Relaxed structures: Cs2LiVI6

A uniaxial stress strained Cs2LiVI6 along [0001]. Positive strain is tensile. The atoms and the rest of the lattice relaxed, so that the only stress is the imposed one.

Cs2LiVI6 (P-3m1), spin-polarized, relaxed in PBEsol (GPAW):
{"group": "P-3m1", "cell": {"a": 7.989, "c": 6.789}, "sites": [["Cs", "2d", "1/3", "2/3", 0.2607], ["I", "6i", 0.1629, 0.3257, 0.7341], ["Li", "1a", 0, 0, 0], ["V", "1b", 0, 0, 0.5]]}

Cs2LiVI6 (P-3m1), spin-polarized, relaxed in vdW-DF2 (SIESTA):
{"group": "P-3m1", "cell": {"a": 8.285, "c": 7.045}, "sites": [["Cs", "2d", "1/3", "2/3", 0.253], ["I", "6i", 0.1639, 0.3279, 0.736], ["Li", "1a", 0, 0, 0], ["V", "1b", 0, 0, 0.5]]}

Cs2LiVI6 (P-3m1), +1% uniaxial strain along [0001], spin-polarized, relaxed in r2SCAN (VASP):
{"group": "P-3m1", "cell": {"a": 8.182, "c": 6.995}, "sites": [["Cs", "2d", "1/3", "2/3", 0.2632], ["I", "6i", 0.1605, 0.321, 0.7331], ["Li", "1a", 0, 0, 0], ["V", "1b", 0, 0, 0.5]]}

Cs2LiVI6 (P-3m1), +1% uniaxial strain along [0001], spin-polarized, relaxed in PBEsol (GPAW):
{"group": "P-3m1", "cell": {"a": 7.982, "c": 6.857}, "sites": [["Cs", "2d", "1/3", "2/3", 0.2641], ["I", "6i", 0.1626, 0.3252, 0.7332], ["Li", "1a", 0, 0, 0], ["V", "1b", 0, 0, 0.5]]}

Cs2LiVI6 (P-3m1), +1% uniaxial strain along [0001], spin-polarized, relaxed in vdW-DF2 (SIESTA):
{"group": "P-3m1", "cell": {"a": 8.274, "c": 7.115}, "sites": [["Cs", "2d", "1/3", "2/3", 0.2546], ["I", "6i", 0.1638, 0.3276, 0.7351], ["Li", "1a", 0, 0, 0], ["V", "1b", 0, 0, 0.5]]}

Cs2LiVI6 (P-3m1), +2% uniaxial strain along [0001], spin-polarized, relaxed in r2SCAN (VASP):
{"group": "P-3m1", "cell": {"a": 8.174, "c": 7.064}, "sites": [["Cs", "2d", "1/3", "2/3", 0.2665], ["I", "6i", 0.1603, 0.3206, 0.7321], ["Li", "1a", 0, 0, 0], ["V", "1b", 0, 0, 0.5]]}

Cs2LiVI6 (P-3m1), +2% uniaxial strain along [0001], spin-polarized, relaxed in PBEsol (GPAW):
{"group": "P-3m1", "cell": {"a": 7.977, "c": 6.925}, "sites": [["Cs", "2d", "1/3", "2/3", 0.2679], ["I", "6i", 0.1624, 0.3247, 0.7322], ["Li", "1a", 0, 0, 0], ["V", "1b", 0, 0, 0.5]]}

Cs2LiVI6 (P-3m1), +2% uniaxial strain along [0001], spin-polarized, relaxed in vdW-DF2 (SIESTA):
{"group": "P-3m1", "cell": {"a": 8.263, "c": 7.186}, "sites": [["Cs", "2d", "1/3", "2/3", 0.2556], ["I", "6i", 0.1637, 0.3273, 0.7342], ["Li", "1a", 0, 0, 0], ["V", "1b", 0, 0, 0.5]]}

Cs2LiVI6 (P-3m1), +3% uniaxial strain along [0001], spin-polarized, relaxed in r2SCAN (VASP):
{"group": "P-3m1", "cell": {"a": 8.169, "c": 7.133}, "sites": [["Cs", "2d", "1/3", "2/3", 0.2703], ["I", "6i", 0.1601, 0.3202, 0.731], ["Li", "1a", 0, 0, 0], ["V", "1b", 0, 0, 0.5]]}

Cs2LiVI6 (P-3m1), +3% uniaxial strain along [0001], spin-polarized, relaxed in PBEsol (GPAW):
{"group": "P-3m1", "cell": {"a": 7.973, "c": 6.993}, "sites": [["Cs", "2d", "1/3", "2/3", 0.2722], ["I", "6i", 0.1621, 0.3242, 0.7311], ["Li", "1a", 0, 0, 0], ["V", "1b", 0, 0, 0.5]]}

Cs2LiVI6 (P-3m1), +3% uniaxial strain along [0001], spin-polarized, relaxed in vdW-DF2 (SIESTA):
{"group": "P-3m1", "cell": {"a": 8.253, "c": 7.256}, "sites": [["Cs", "2d", "1/3", "2/3", 0.2574], ["I", "6i", 0.1635, 0.327, 0.7333], ["Li", "1a", 0, 0, 0], ["V", "1b", 0, 0, 0.5]]}

Cs2LiVI6 (P-3m1), +3% uniaxial strain along [0001], other dimensions held, spin-polarized, relaxed in r2SCAN (VASP):
{"group": "P-3m1", "cell": {"a": 8.186, "c": 7.133}, "sites": [["Cs", "2d", "1/3", "2/3", 0.2712], ["I", "6i", 0.1598, 0.3197, 0.731], ["Li", "1a", 0, 0, 0], ["V", "1b", 0, 0, 0.5]]}

Cs2LiVI6 (P-3m1), +3% uniaxial strain along [0001], other dimensions held, spin-polarized, relaxed in PBEsol (GPAW):
{"group": "P-3m1", "cell": {"a": 7.989, "c": 6.993}, "sites": [["Cs", "2d", "1/3", "2/3", 0.2729], ["I", "6i", 0.1618, 0.3237, 0.7311], ["Li", "1a", 0, 0, 0], ["V", "1b", 0, 0, 0.5]]}

Cs2LiVI6 (P-3m1), +3% uniaxial strain along [0001], other dimensions held, spin-polarized, relaxed in vdW-DF2 (SIESTA):
{"group": "P-3m1", "cell": {"a": 8.285, "c": 7.256}, "sites": [["Cs", "2d", "1/3", "2/3", 0.2582], ["I", "6i", 0.1631, 0.3262, 0.7331], ["Li", "1a", 0, 0, 0], ["V", "1b", 0, 0, 0.5]]}
